Relaxed structures: Te

Biaxial strain was applied to pure Te in the (0001) plane. Positive strain is tensile. The atoms and the rest of the lattice relaxed, so that the only stress is the imposed one.

Te (P3121), -3% biaxial strain in the (0001) plane, relaxed in PBE+D3(BJ) (Quantum ESPRESSO):
{"group": "P3_121", "cell": {"a": 4.168, "c": 6.098}, "sites": [["Te", "3a", 0, 0.2961, "2/3"]]}

Te (P3121), -1.5% biaxial strain in the (0001) plane, relaxed in PBE+D3(BJ) (Quantum ESPRESSO):
{"group": "P3_121", "cell": {"a": 4.232, "c": 6.027}, "sites": [["Te", "3a", 0, 0.2937, "2/3"]]}

Te (P3121), +1.5% biaxial strain in the (0001) plane, relaxed in PBE+D3(BJ) (Quantum ESPRESSO):
{"group": "P3_121", "cell": {"a": 4.361, "c": 5.886}, "sites": [["Te", "3a", 0, 0.2882, "2/3"]]}

Te (P3121), +3% biaxial strain in the (0001) plane, relaxed in PBE+D3(BJ) (Quantum ESPRESSO):
{"group": "P3_121", "cell": {"a": 4.425, "c": 5.817}, "sites": [["Te", "3a", 0, 0.2853, "2/3"]]}

Te (P3121), +3% biaxial strain in the (0001) plane, other dimensions held, relaxed in PBE+D3(BJ) (Quantum ESPRESSO):
{"group": "P3_121", "cell": {"a": 4.425, "c": 5.956}, "sites": [["Te", "3a", 0, 0.28, "2/3"]]}
